Relaxed structures: Mo3VTe8

In Mo3VTe8, every Te atom was replaced by S or Se. Each began in the structure of Mo3VTe8, and the atoms and the lattice relaxed within its symmetry.

Mo3VTe8 (Pmm2), spin-polarized, relaxed in vdW-DF2 (VASP):
{"group": "Pmm2", "cell": {"a": 3.723, "b": 14.754, "c": 6.484}, "sites": [["Mo", "1a", 0, 0, 0.3341], ["Mo", "1c", 0.5, 0, 0.8341], ["Mo", "1d", 0.5, 0.5, 0.1701], ["Te", "2g", 0, 0.1236, 0.6672], ["Te", "2g", 0, 0.377, 0.3348], ["Te", "2h", 0.5, 0.1236, 0.167], ["Te", "2h", 0.5, 0.3794, 0.8297], ["V", "1b", 0, 0.5, 0.6645]]}

Mo3VTe8 (Pmm2), spin-polarized, relaxed in LDA (CP2K) (doubtful):
{"group": "Pmm2", "cell": {"a": 3.527, "b": 13.531, "c": 6.12}, "sites": [["Mo", "1a", 0, 0, 0.334], ["Mo", "1c", 0.5, 0, 0.8339], ["Mo", "1d", 0.5, 0.5, 0.1707], ["Te", "2g", 0, 0.132, 0.6674], ["Te", "2g", 0, 0.3693, 0.3379], ["Te", "2h", 0.5, 0.132, 0.1668], ["Te", "2h", 0.5, 0.3734, 0.828], ["V", "1b", 0, 0.5, 0.6614]]}

Mo3VS8 (Pmm2), relaxed in r2SCAN+rVV10 (our DFT code):
{"group": "Pmm2", "cell": {"a": 3.174, "b": 12.218, "c": 5.507}, "sites": [["Mo", "1a", 0, 0, 0.3341], ["Mo", "1c", 0.5, 0, 0.8341], ["Mo", "1d", 0.5, 0.5, 0.1644], ["S", "2g", 0, 0.127, 0.6674], ["S", "2g", 0, 0.3762, 0.3391], ["S", "2h", 0.5, 0.1271, 0.1672], ["S", "2h", 0.5, 0.378, 0.8256], ["V", "1b", 0, 0.5, 0.6689]]}

Mo3VS8 (Pmm2), relaxed in rVV10 (our DFT code):
{"group": "Pmm2", "cell": {"a": 3.216, "b": 12.225, "c": 5.579}, "sites": [["Mo", "1a", 0, 0, 0.3342], ["Mo", "1c", 0.5, 0, 0.8341], ["Mo", "1d", 0.5, 0.5, 0.1648], ["S", "2g", 0, 0.1286, 0.6675], ["S", "2g", 0, 0.3746, 0.3389], ["S", "2h", 0.5, 0.1287, 0.1673], ["S", "2h", 0.5, 0.3766, 0.8257], ["V", "1b", 0, 0.5, 0.6682]]}

Mo3VS8 (Pmm2), relaxed in vdW-DF2 (VASP):
{"group": "Pmm2", "cell": {"a": 3.288, "b": 12.683, "c": 5.705}, "sites": [["Mo", "1a", 0, 0, 0.3341], ["Mo", "1c", 0.5, 0, 0.8341], ["Mo", "1d", 0.5, 0.5, 0.1643], ["S", "2g", 0, 0.1245, 0.6675], ["S", "2g", 0, 0.3787, 0.3384], ["S", "2h", 0.5, 0.1245, 0.1673], ["S", "2h", 0.5, 0.3805, 0.8261], ["V", "1b", 0, 0.5, 0.6691]]}

Mo3VS8 (Pmm2), relaxed in LDA (CP2K):
{"group": "Pmm2", "cell": {"a": 3.128, "b": 11.734, "c": 5.423}, "sites": [["Mo", "1a", 0, 0, 0.3343], ["Mo", "1c", 0.5, 0, 0.8342], ["Mo", "1d", 0.5, 0.5, 0.1656], ["S", "2g", 0, 0.1324, 0.6677], ["S", "2g", 0, 0.371, 0.3401], ["S", "2h", 0.5, 0.1325, 0.1673], ["S", "2h", 0.5, 0.3737, 0.8246], ["V", "1b", 0, 0.5, 0.6665]]}

Mo3VSe8 (Pmm2), relaxed in r2SCAN+rVV10 (our DFT code):
{"group": "Pmm2", "cell": {"a": 3.309, "b": 12.904, "c": 5.744}, "sites": [["Mo", "1a", 0, 0, 0.3341], ["Mo", "1c", 0.5, 0, 0.8341], ["Mo", "1d", 0.5, 0.5, 0.1647], ["Se", "2g", 0, 0.1281, 0.6674], ["Se", "2g", 0, 0.3746, 0.3385], ["Se", "2h", 0.5, 0.1282, 0.1672], ["Se", "2h", 0.5, 0.3762, 0.8262], ["V", "1b", 0, 0.5, 0.6686]]}

Mo3VSe8 (Pmm2), relaxed in rVV10 (our DFT code):
{"group": "Pmm2", "cell": {"a": 3.359, "b": 12.954, "c": 5.83}, "sites": [["Mo", "1a", 0, 0, 0.3339], ["Mo", "1c", 0.5, 0, 0.8339], ["Mo", "1d", 0.5, 0.5, 0.1664], ["Se", "2g", 0, 0.1299, 0.6673], ["Se", "2g", 0, 0.3724, 0.3386], ["Se", "2h", 0.5, 0.13, 0.1669], ["Se", "2h", 0.5, 0.3748, 0.8267], ["V", "1b", 0, 0.5, 0.6668]]}
